Monoclinic AlB5Sb5As from first principles

This crystal was modelled from AlB5P5As (Pm; itself made from BP by substitution) by replacing P by Sb.

Method
r2SCAN: meta-GGA DFT (our DFT code), gave the structure
HSE06: hybrid DFT (VASP), relaxed for itself
PBEsol: plane-wave DFT (our DFT code), relaxed for itself

Computing times, on virtual CPUs of a shared AMD EPYC server
Method | k-points | One run
r2SCAN (our DFT code) | 4×7×3 | 84 s on 1 CPU
r2SCAN (VASP) | 4×7×3 | not given
PBEsol (our DFT code) | 4×7×3 | 39 s on 1 CPU
MGGAC (VASP) | 4×7×3 | not given
r2SCAN+D3(BJ) (VASP) | 4×7×3 | not given
HISS (our DFT code) | 3×4×2 | 1.9 min on 1 CPU
HSE06 (VASP) | 3×4×2 | not given
One run is the wall time to compute the 12-atom cell from scratch, at fixed geometry with those k-points, plus any analysis of its bands, orbitals and charges, which differs between methods. Semilocal runs correct the energies, forces and stresses of HISS (our DFT code) and HSE06 (VASP) for a coarse k-mesh, and a single run's time leaves them out.

Spin-orbit coupling is left out of the properties listed below, though the crystal holds Sb. The HSE06 k-mesh is coarse, which can put its gap about 0.05 eV off.

Structure
The crystal is monoclinic (Pm). Its primitive cell in POSCAR format:
AlB5Sb5As
1.0
0 6.5585 0.0118
-3.7596 0 0
0 0.0542 9.2489
B Al Sb As
5 1 5 1
Direct
0.9959 0 0.9991
0.5092 0.5 0.9992
0.1598 0.5 0.3227
0.8172 0.5 0.6742
0.6671 0 0.3292
0.3516 0 0.6758
0.9766 0 0.755
0.8265 0.5 0.4182
0.6713 0 0.0851
0.3316 0 0.3962
0.1654 0.5 0.0746
0.5278 0.5 0.7706

Stability
At 0 K, r2SCAN finds no imaginary vibration at the zone centre. In r2SCAN it is unstable against its elements.

Properties
Property | Method and value
Band gap (eV) | r2SCAN gives 0.77, HSE06 gives 1.18, PBEsol gives 0.54
Formation energy (eV/atom) | r2SCAN gives 0.232, HSE06 gives 0.228, PBEsol gives 0.299
Volume per atom (Å³) | r2SCAN gives 19.00, HSE06 gives 18.79, PBEsol gives 18.72
Bulk modulus (GPa) | PBEsol gives 96

In r2SCAN the gap is direct; the valence edge is mainly B p and Sb p; the conduction edge is mainly B s and Sb p.